Crystal record: Ti3RuCoCu (I4/mmm)

Ti3RuCoCu was built from Ti3RuCoCu (P4mm; itself made from TiRu by substitution) by rearranging the Co and Ru atoms into a pattern of space group I4/mmm.

Structure relaxed by PBEsol in the program Quantum ESPRESSO. Also run on that structure: r2SCAN (VASP) and MS-PBEl (VASP). Relaxed separately: the machine-learned potential MACE-MPA-0.

Computing times, on virtual CPUs of a shared Intel Xeon server
Method | k-points | One run
PBEsol (Quantum ESPRESSO) | 8×8×8 | 10 min on 16 CPUs
r2SCAN (VASP) | 8×8×8 | not given
MS-PBEl (VASP) | 8×8×8 | not given
MACE-MPA-0 | n/a | under 1 s on 1 CPU
One run is the wall time to compute the 12-atom cell from scratch, at fixed geometry with those k-points, plus any analysis of its bands, orbitals and charges, which differs between methods.

MS-PBEl is a meta-GGA “made simple”, meant for molecules on metals. The density of states is a broadened average over interpolated bands, and can be 20% or more from the value at the Fermi level itself. The spins were started parallel, and another order may lie lower.

data_Ti3RuCoCu
_symmetry_space_group_name_H-M 'I4/mmm'
_symmetry_Int_Tables_number 139
_cell_length_a 4.223
_cell_length_b 4.223
_cell_length_c 18.31
_cell_angle_alpha 90
_cell_angle_beta 90
_cell_angle_gamma 90
loop_
_atom_site_label
_atom_site_fract_x
_atom_site_fract_y
_atom_site_fract_z
Ti1 0 0.5 0.0857
Ti2 0 0.5 0.25
Co1 0 0 0.168
Ru1 0 0 0.3327
Cu1 0 0 0.5
Cu2 0 0 0

Property | Method and value
Formation energy (eV/atom) | PBEsol gives −0.386, MACE-MPA-0 gives −0.391
Spin moment per atom (μB) | PBEsol gives 0.07, r2SCAN gives 0.08, MS-PBEl gives 0.10
Volume per atom (Å³) | PBEsol gives 13.61, MACE-MPA-0 gives 14.25
Bulk modulus (GPa) | MACE-MPA-0 gives 151
Density of states within 0.4 eV of E_F (states/eV per atom) | PBEsol gives 0.94, r2SCAN gives 0.75, MS-PBEl gives 0.76

It has no band gap in PBEsol.

At 0 K, MACE-MPA-0 finds no imaginary vibration in a supercell of 48 atoms. In PBEsol another ordering, of space group P4mm, lies 10 meV/atom lower.